Relaxed structures: ZrRh3

In ZrRh3, one Zr atom in 8 was replaced by Na or Hf. All runs used one cell of 32 atoms, in which the atoms and the lattice relaxed.

ZrRh3 (Pm-3m), relaxed in r2SCAN:
{"group": "Pm-3m", "cell": {"a": 3.93}, "sites": [["Rh", "3c", 0, 0.5, 0.5], ["Zr", "1a", 0, 0, 0]]}

ZrRh3 (Pm-3m), relaxed in r2SCAN+D3(BJ)+SOC:
{"group": "Pm-3m", "cell": {"a": 3.912}, "sites": [["Rh", "3c", 0, 0.5, 0.5], ["Zr", "1a", 0, 0, 0]]}

ZrRh3 (Pm-3m), relaxed in HSE06:
{"group": "Pm-3m", "cell": {"a": 3.912}, "sites": [["Rh", "3c", 0, 0.5, 0.5], ["Zr", "1a", 0, 0, 0]]}

Na substituting for Zr in ZrRh3 (Pm-3m), 1 in 8, relaxed in r2SCAN:
{"group": "Pm-3m", "cell": {"a": 7.85}, "sites": [["Na", "1a", 0, 0, 0], ["Rh", "12i", 0, 0.2508, 0.2508], ["Rh", "12j", 0.2503, 0.2503, 0.5], ["Zr", "1b", 0.5, 0.5, 0.5], ["Zr", "3c", 0, 0.5, 0.5], ["Zr", "3d", 0, 0, 0.5]]}

Na substituting for Zr in ZrRh3 (Pm-3m), 1 in 8, relaxed in PBEsol:
{"group": "Pm-3m", "cell": {"a": 7.801}, "sites": [["Na", "1a", 0, 0, 0], ["Rh", "12i", 0, 0.2508, 0.2508], ["Rh", "12j", 0.2502, 0.2502, 0.5], ["Zr", "1b", 0.5, 0.5, 0.5], ["Zr", "3c", 0, 0.5, 0.5], ["Zr", "3d", 0, 0, 0.5]]}

Na substituting for Zr in ZrRh3 (Pm-3m), 1 in 8, relaxed in r2SCAN+D3(BJ)+SOC:
{"group": "Pm-3m", "cell": {"a": 7.813}, "sites": [["Na", "1a", 0, 0, 0], ["Rh", "12i", 0, 0.2503, 0.2503], ["Rh", "12j", 0.2502, 0.2502, 0.5], ["Zr", "1b", 0.5, 0.5, 0.5], ["Zr", "3c", 0, 0.5, 0.5], ["Zr", "3d", 0, 0, 0.5]]}

Na substituting for Zr in ZrRh3 (Pm-3m), 1 in 8, relaxed in HSE06:
{"group": "Pm-3m", "cell": {"a": 7.816}, "sites": [["Na", "1a", 0, 0, 0], ["Rh", "12i", 0, 0.2516, 0.2516], ["Rh", "12j", 0.2503, 0.2503, 0.5], ["Zr", "1b", 0.5, 0.5, 0.5], ["Zr", "3c", 0, 0.5, 0.5], ["Zr", "3d", 0, 0, 0.5]]}

Hf substituting for Zr in ZrRh3 (Pm-3m), 1 in 8, relaxed in r2SCAN:
{"group": "Pm-3m", "cell": {"a": 7.857}, "sites": [["Hf", "1a", 0, 0, 0], ["Rh", "12i", 0, 0.2492, 0.2492], ["Rh", "12j", 0.25, 0.25, 0.5], ["Zr", "1b", 0.5, 0.5, 0.5], ["Zr", "3c", 0, 0.5, 0.5], ["Zr", "3d", 0, 0, 0.5]]}

Hf substituting for Zr in ZrRh3 (Pm-3m), 1 in 8, relaxed in PBEsol:
{"group": "Pm-3m", "cell": {"a": 7.808}, "sites": [["Hf", "1a", 0, 0, 0], ["Rh", "12i", 0, 0.2494, 0.2494], ["Rh", "12j", 0.25, 0.25, 0.5], ["Zr", "1b", 0.5, 0.5, 0.5], ["Zr", "3c", 0, 0.5, 0.5], ["Zr", "3d", 0, 0, 0.5]]}

Hf substituting for Zr in ZrRh3 (Pm-3m), 1 in 8, relaxed in r2SCAN+D3(BJ)+SOC:
{"group": "Pm-3m", "cell": {"a": 7.821}, "sites": [["Hf", "1a", 0, 0, 0], ["Rh", "12i", 0, 0.2492, 0.2492], ["Rh", "12j", 0.25, 0.25, 0.5], ["Zr", "1b", 0.5, 0.5, 0.5], ["Zr", "3c", 0, 0.5, 0.5], ["Zr", "3d", 0, 0, 0.5]]}

Hf substituting for Zr in ZrRh3 (Pm-3m), 1 in 8, relaxed in HSE06:
{"group": "Pm-3m", "cell": {"a": 7.822}, "sites": [["Hf", "1a", 0, 0, 0], ["Rh", "12i", 0, 0.2495, 0.2495], ["Rh", "12j", 0.25, 0.25, 0.5], ["Zr", "1b", 0.5, 0.5, 0.5], ["Zr", "3c", 0, 0.5, 0.5], ["Zr", "3d", 0, 0, 0.5]]}
